Crystal record: Co2CuPtNi2Si6 (Pc)

This crystal was derived from CoPtNiSi3 (R3m; itself made from NiSi2 by substitution) by making a 2 + 2 superlattice of Pt and Cu (11-20) planes (on the ordered crystal's own axes).

How was it computed?
VASP relaxed the cell in r2SCAN, with PBE PAW potentials (Si, Co, Ni, Cu, Pt), a 500 eV cutoff, Gaussian smearing of 0.1 eV. A copy was also relaxed with PBEsol (VASP).

Computing times, on virtual CPUs of a shared AMD EPYC server
Method | k-points | One run
r2SCAN (VASP) | 5×5×4 | not given
r2SCAN (GPAW) | 5×5×4 | 23 min on 8 CPUs
PBEsol (VASP) | 5×5×4 | not given
v2-sregTM (VASP) | 5×5×4 | not given
One run is the wall time to compute the 24-atom cell from scratch, at fixed geometry with those k-points, plus any analysis of its bands, orbitals and charges, which differs between methods.

The properties listed below are for a state with no moment on Co or Ni. The density of states is a broadened average over interpolated bands, and can be 20% or more from the value at the Fermi level itself. The k-mesh alone can make changes of about 3% in the density of states, so its trend here is hardly resolved.

Where are the atoms?
data_Co2CuPtNi2Si6
_symmetry_space_group_name_H-M 'Pc'
_symmetry_Int_Tables_number 7
_cell_length_a 6.817
_cell_length_b 7.533
_cell_length_c 6.494
_cell_angle_alpha 90
_cell_angle_beta 108.19
_cell_angle_gamma 90
loop_
_atom_site_label
_atom_site_fract_x
_atom_site_fract_y
_atom_site_fract_z
Si1 0.861 0.3737 0.1222
Si2 0.8644 0.1238 0.6208
Si3 0.3733 0.6219 0.1254
Si4 0.3785 0.1275 0.1242
Si5 0.1325 0.6202 0.3782
Si6 0.129 0.1305 0.3758
Co1 0.4795 0.6217 0.4945
Co2 0.4693 0.13 0.4884
Ni1 0.0069 0.6249 0.0058
Ni2 0.0225 0.1249 0.0039
Cu1 0.6412 0.3735 0.3802
Pt1 0.6419 0.1216 0.8808

What does the calculation predict?
Formation energy (eV/atom): r2SCAN gives −0.265, PBEsol gives −0.378
Volume per atom (Å³): r2SCAN gives 13.20, PBEsol gives 13.14
Density of states within 0.4 eV of E_F (states/eV per atom): r2SCAN gives 0.45, PBEsol gives 0.47

It has no band gap in r2SCAN.

What is known of its stability?
At 0 K, the machine-learned potential PET-OMat-S finds no imaginary vibration at the zone centre.